Crystal record: SrCdSnH2 (P3m1)

The starting structure is that of SrAl2H2 (P-3m1), with Al replaced by equal parts of Cd and Sn in one ordered arrangement.

The DFT code relaxed the cell in PBEsol, with the DFT code's soft PAW datasets, plane waves to 420 eV, Gaussian smearing of 0.02 eV. A copy was also relaxed with the machine-learned potential PET-OMat-S and r2SCAN.

Computing times, on virtual CPUs of a shared Intel Xeon (Granite Rapids) server
Method | k-points | One run
PBEsol | 6×6×6 | 5.7 s on 1 CPU
r2SCAN | 6×6×6 | 26 s on 1 CPU
HSE06 | 4×4×3 | 78 s on 1 CPU
PET-OMat-S | n/a | under 1 s on 1 CPU
One run is the wall time to compute the 5-atom cell from scratch, at fixed geometry with those k-points, plus any analysis of its bands, orbitals and charges, which differs between methods.

The crystal is trigonal (P3m1). Its primitive cell in POSCAR format:
SrCdSnH2
1.0
4.7524 0 0
-2.3762 4.1157 0
0 0 4.6917
H Sr Cd Sn
2 1 1 1
Direct
0.3333 0.6667 0.9379
0.6667 0.3333 0.0538
0 0 0.0093
0.6667 0.3333 0.4551
0.3333 0.6667 0.5439

Sr has 6 H at 2.75 to 2.76 Å.

Property | PBEsol | PET-OMat-S | r2SCAN
Formation energy (eV/atom) | −0.342 | −0.279 | −0.358
Volume per atom (Å³) | 18.35 | 19.78 | 19.37
Bulk modulus (GPa) | 42 | n/a | 39
Highest TO phonon at Γ (cm⁻¹) | 1301 | 1301 | 1388

It has no band gap in PBEsol.

At 0 K, PBEsol finds no imaginary vibration at the zone centre, though PET-OMat-S finds it unstable against strain.